Relaxed structures: NbMoCSi

In NbMoCSi, every Nb atom was replaced by Cr, Zr, Hf or Ta. Each began in the structure of NbMoCSi, and the atoms and the lattice relaxed within its symmetry.

CrMoCSi (R3m), relaxed in PBEsol (VASP):
{"group": "R3m", "cell": {"a": 2.899, "c": 18.996}, "sites": [["C", "3a", 0, 0, 0.7432], ["Cr", "3a", 0, 0, 0.0249], ["Mo", "3a", 0, 0, 0.4766], ["Si", "3a", 0, 0, 0.2553]]}

HfMoCSi (R3m), held on the lattice of NbMoCSi, relaxed in r2SCAN (VASP):
{"group": "R3m", "cell": {"a": 3.13, "c": 19.272}, "sites": [["C", "3a", 0, 0, 0.2451], ["Hf", "3a", 0, 0, 0.9776], ["Mo", "3a", 0, 0, 0.5208], ["Si", "3a", 0, 0, 0.7565]]}

HfMoCSi (R3m), held on the lattice of NbMoCSi, relaxed in PBEsol (VASP):
{"group": "R3m", "cell": {"a": 3.082, "c": 19.476}, "sites": [["C", "3a", 0, 0, 0.2449], ["Hf", "3a", 0, 0, 0.9777], ["Mo", "3a", 0, 0, 0.5214], ["Si", "3a", 0, 0, 0.7561]]}
